Monoclinic Ti4Ir7Co from first principles

This crystal was derived from Sc4Ir7Co (C2/m; itself made from ScIr2 by substitution) by replacing Sc by Ti.

We optimised the atoms and lattice with plane-wave PBEsol, keeping the symmetry. For comparison we relaxed it with the machine-learned potential PET-OMat-S.

Computing times, on virtual CPUs of a shared Intel Xeon (Granite Rapids) server
Method | k-points | One run
PBEsol | 7×7×4 | 3.2 min on 1 CPU
r2SCAN | 7×7×4 | 5.2 min on 1 CPU
PET-OMat-S | n/a | under 1 s on 1 CPU
One run is the wall time to compute the 12-atom cell from scratch, at fixed geometry with those k-points, plus any analysis of its bands, orbitals and charges, which differs between methods.

A machine-learned potential finds that this structure, once disturbed, distorts and gains at least 123 meV per atom. The density of states is a broadened average over interpolated bands, and can be 20% or more from the value at the Fermi level itself. The properties listed below are for a state with no moment on Co.

Method | Formation energy (eV/atom) | Volume per atom (Å³) | Bulk modulus (GPa) | Density of states within 0.4 eV of E_F (states/eV per atom)
PBEsol | −0.385 | 15.07 | n/a | 1.23
PET-OMat-S | −0.411 | 15.55 | 233 | n/a

It has no band gap in PBEsol, and the states at the Fermi level are mainly Ti d and Ir d.

At 0 K, PET-OMat-S finds it unstable, with imaginary vibration at the zone centre (down to 105i cm⁻¹).

The crystal is monoclinic (C2/m). Its primitive cell in fractional coordinates:
a, b, c = 4.992, 4.992, 8.816 Å; α, β, γ = 107.42°, 107.42°, 61.41°
Ti 0.9406 0.9406 0.8108
Ti 0.5633 0.5633 0.6861
Ti 0.4367 0.4367 0.3139
Ti 0.0594 0.0594 0.1892
Co 0 0 0.5
Ir 0 0.5 0
Ir 0.5 0 0
Ir 0.237 0.237 0.7455
Ir 0.5 0.5 0
Ir 0.5 0 0.5
Ir 0 0.5 0.5
Ir 0.763 0.763 0.2545